Relaxed structures: MgZnTe2

One point defect at a time was put into MgZnTe2: Te vacancy (next to 4 Zn); Zn vacancy (site 2 of 2). The perfect cell has 32 atoms. Its lattice was held, and the atoms relaxed.

A neutral Te vacancy (next to 4 Zn) in MgZnTe2 (P3m1), 32-atom cell, relaxed in PBE (VASP):
31
Lattice="8.9402 0 0 -4.4701 7.7425 0 0 0 14.7728" pbc="T T T"
Mg 2.261 1.273 0.045
Mg 6.67 1.308 0.113
Mg 0.018 5.118 0.073
Mg 4.443 5.12 0.137
Te 2.294 1.195 2.888
Te 0.003 5.089 2.908
Te 6.689 1.274 2.963
Te 4.383 5.015 2.98
Zn 4.483 7.64 3.138
Zn -2.213 3.885 3.846
Zn 0.044 7.616 3.866
Zn 2.065 3.703 3.975
Te -2.308 4.016 6.499
Te 0.047 7.561 6.511
Te 2.215 3.465 6.563
Zn 1.928 0.877 7.263
Zn 0.127 4.874 7.335
Zn 6.09 1.652 7.523
Zn -3.561 6.399 7.469
Te 4.486 5.28 9.894
Te 2.25 1.31 10.028
Te 0.015 5.158 10.018
Te 6.71 1.353 10.063
Mg 4.463 0.006 11.016
Mg 2.3 3.91 10.955
Mg -2.287 3.975 11.025
Mg 0.051 0.02 11.088
Te 2.25 3.85 13.796
Te 0.02 7.702 13.839
Te 6.686 3.879 13.852
Te 4.441 7.728 13.919

A neutral Zn vacancy (site 2 of 2) in MgZnTe2 (P3m1), 32-atom cell, spin-polarized, relaxed in PBE (VASP):
{"group": "P3m1", "cell": {"a": 8.94, "c": 14.773}, "sites": [["Mg", "1a", 0, 0, 0.0099], ["Mg", "1c", "2/3", "1/3", 0.7443], ["Mg", "3d", 0.1582, 0.3165, 0.7455], ["Mg", "3d", 0.5002, 0.0003, 0.0056], ["Te", "1a", 0, 0, 0.2021], ["Te", "1a", 0, 0, 0.6581], ["Te", "1c", "2/3", "1/3", 0.4407], ["Te", "1c", "2/3", "1/3", 0.9358], ["Te", "3d", 0.0033, 0.5017, 0.6794], ["Te", "3d", 0.1658, 0.3315, 0.9373], ["Te", "3d", 0.1679, 0.3358, 0.4401], ["Te", "3d", 0.5004, 0.0008, 0.1983], ["Zn", "1c", "2/3", "1/3", 0.2589], ["Zn", "3d", 0.0044, 0.5022, 0.4983], ["Zn", "3d", 0.1687, 0.3374, 0.2608]]}
